Relaxed structures from a DFT study of F on Te's site in Bi2Te3 (R-3m)

They can include metastable forms and reference structures, such as a clean host or a free molecule. Learned potentials proposed many of the starting structures, and made any amorphous part.

A periodic cell (Bi20FTe29, charge -1), relaxed in DD-RSH-CAM:
50
Lattice="-10.9873 3.8061 0 -2.1975 6.3435 -10.4599 -2.1975 -8.8809 -10.4599" pbc="T T T"
Bi -13.64 0.31 -18.921
Bi -8.856 -0.047 -18.844
Te -11.002 -1.319 -17.144
Te -6.608 -1.299 -17.098
Te -8.796 2.464 -17.085
Te -13.19 2.495 -16.963
Te -13.131 -2.439 -14.349
Te -4.421 -2.506 -14.168
Te -10.972 1.332 -14.198
Te -6.613 1.272 -14.215
Te -8.787 5.129 -14.236
Te -13.209 5.176 -14.224
Te -8.797 -2.584 -14.086
Bi -11.059 -3.855 -12.592
Bi -13.194 7.752 -12.61
Bi -13.194 -0.002 -12.478
Bi -4.412 0.035 -12.468
Bi -6.616 3.8 -12.515
Bi -11.006 3.874 -12.461
Bi -8.83 -0.014 -12.424
Bi -6.593 -3.848 -12.349
Te -8.798 2.55 -10.491
Te -4.377 2.59 -10.473
Te -11.049 6.434 -10.46
Te -6.535 6.361 -10.481
Te -4.318 -5.157 -10.415
Te -8.886 -5.087 -10.407
Te -11.026 -1.337 -10.407
Te -6.61 -1.302 -10.419
Te -2.203 -1.268 -10.427
Bi -2.126 -6.812 -8.423
Bi -8.785 -2.561 -8.358
Bi -11.041 1.201 -8.353
Bi -6.587 1.263 -8.444
Bi -2.208 1.264 -8.409
Bi -8.831 5.173 -8.43
Bi -4.341 -2.643 -8.341
Bi -4.337 5.104 -8.312
Te -6.62 3.783 -6.813
Te -8.788 -0.039 -6.658
Te -4.427 -0.021 -6.682
Te -11.009 3.805 -6.68
Te -2.202 -3.874 -6.639
Te -2.245 3.777 -6.593
Te -2.21 -1.254 -3.919
Te -8.721 2.547 -3.857
Te -4.291 2.537 -3.686
Bi -2.074 1.199 -2.145
Bi -6.572 1.265 -2.008
F -10.978 3.801 -1.34
